Relaxed structures: LaYSbTe

In LaYSbTe, one Sb atom in 7 was replaced by Mn, Pb or Bi. All runs used one cell of 28 atoms, in which the atoms and the lattice relaxed.

Mn substituting for Sb in LaYSbTe (R3m), 1 in 7, relaxed in r2SCAN:
{"group": "R3", "cell": {"a": 11.795, "c": 22.038}, "sites": [["La", "3a", 0, 0, 0.7143], ["La", "9b", 0.0382, 0.8384, 0.3905], ["La", "9b", 0.1445, 0.4276, 0.7147], ["Mn", "3a", 0, 0, 0.4411], ["Sb", "9b", 0.0504, 0.8106, 0.1334], ["Sb", "9b", 0.1435, 0.4276, 0.4663], ["Te", "3a", 0, 0, 0.9563], ["Te", "9b", 0.0372, 0.7988, 0.6264], ["Te", "9b", 0.1339, 0.4259, 0.9538], ["Y", "3a", 0, 0, 0.2089], ["Y", "9b", 0.0473, 0.8081, 0.8753], ["Y", "9b", 0.158, 0.4504, 0.2024]]}

Mn substituting for Sb in LaYSbTe (R3m), 1 in 7, relaxed in PBEsol:
{"group": "R3", "cell": {"a": 11.61, "c": 21.627}, "sites": [["La", "3a", 0, 0, 0.5721], ["La", "9b", 0.0507, 0.239, 0.2383], ["La", "9b", 0.1716, 0.704, 0.5626], ["Mn", "3a", 0, 0, 0.8466], ["Sb", "9b", 0.0503, 0.2399, 0.4866], ["Sb", "9b", 0.144, 0.7183, 0.819], ["Te", "3a", 0, 0, 0.3294], ["Te", "9b", 0.04, 0.2406, 0.9987], ["Te", "9b", 0.1287, 0.7012, 0.3249], ["Y", "3a", 0, 0, 0.0765], ["Y", "9b", 0.0392, 0.2154, 0.7488], ["Y", "9b", 0.142, 0.7144, 0.0766]]}

Pb substituting for Sb in LaYSbTe (R3m), 1 in 7, relaxed in r2SCAN:
{"group": "R3", "cell": {"a": 11.906, "c": 22.106}, "sites": [["La", "3a", 0, 0, 0.5714], ["La", "9b", 0.0471, 0.2378, 0.2377], ["La", "9b", 0.1427, 0.7145, 0.5712], ["Pb", "3a", 0, 0, 0.8208], ["Sb", "9b", 0.0472, 0.2375, 0.4863], ["Sb", "9b", 0.1428, 0.7136, 0.8196], ["Te", "3a", 0, 0, 0.3295], ["Te", "9b", 0.0476, 0.2384, 0.9965], ["Te", "9b", 0.1429, 0.7148, 0.3295], ["Y", "3a", 0, 0, 0.078], ["Y", "9b", 0.0478, 0.2376, 0.7448], ["Y", "9b", 0.143, 0.714, 0.0781]]}

Pb substituting for Sb in LaYSbTe (R3m), 1 in 7, relaxed in PBEsol:
{"group": "R3", "cell": {"a": 11.74, "c": 21.705}, "sites": [["La", "3a", 0, 0, 0.7137], ["La", "9b", 0.048, 0.8087, 0.3802], ["La", "9b", 0.1426, 0.4288, 0.714], ["Pb", "3a", 0, 0, 0.4649], ["Sb", "9b", 0.047, 0.8094, 0.1326], ["Sb", "9b", 0.143, 0.429, 0.4659], ["Te", "3a", 0, 0, 0.9563], ["Te", "9b", 0.0483, 0.8098, 0.6229], ["Te", "9b", 0.1428, 0.4285, 0.9561], ["Y", "3a", 0, 0, 0.2084], ["Y", "9b", 0.0475, 0.8098, 0.8751], ["Y", "9b", 0.1427, 0.4279, 0.2085]]}

Bi substituting for Sb in LaYSbTe (R3m), 1 in 7, relaxed in r2SCAN:
{"group": "R3", "cell": {"a": 11.897, "c": 22.125}, "sites": [["Bi", "3a", 0, 0, 0.3911], ["La", "3a", 0, 0, 0.1425], ["La", "9b", 0.0475, 0.2379, 0.8092], ["La", "9b", 0.1404, 0.7152, 0.1433], ["Sb", "9b", 0.0472, 0.2378, 0.0578], ["Sb", "9b", 0.1427, 0.7139, 0.3911], ["Te", "3a", 0, 0, 0.9011], ["Te", "9b", 0.0486, 0.2377, 0.5673], ["Te", "9b", 0.144, 0.7152, 0.9016], ["Y", "3a", 0, 0, 0.6498], ["Y", "9b", 0.0486, 0.2424, 0.3155], ["Y", "9b", 0.143, 0.7141, 0.6496]]}

Bi substituting for Sb in LaYSbTe (R3m), 1 in 7, relaxed in PBEsol:
{"group": "R3", "cell": {"a": 11.73, "c": 21.734}, "sites": [["Bi", "3a", 0, 0, 0.3912], ["La", "3a", 0, 0, 0.1433], ["La", "9b", 0.0474, 0.2379, 0.81], ["La", "9b", 0.1404, 0.7154, 0.1441], ["Sb", "9b", 0.0471, 0.2377, 0.0579], ["Sb", "9b", 0.1426, 0.7138, 0.3913], ["Te", "3a", 0, 0, 0.901], ["Te", "9b", 0.0488, 0.2376, 0.5672], ["Te", "9b", 0.1442, 0.7153, 0.9016], ["Y", "3a", 0, 0, 0.649], ["Y", "9b", 0.0489, 0.2426, 0.3146], ["Y", "9b", 0.1429, 0.7141, 0.6488]]}
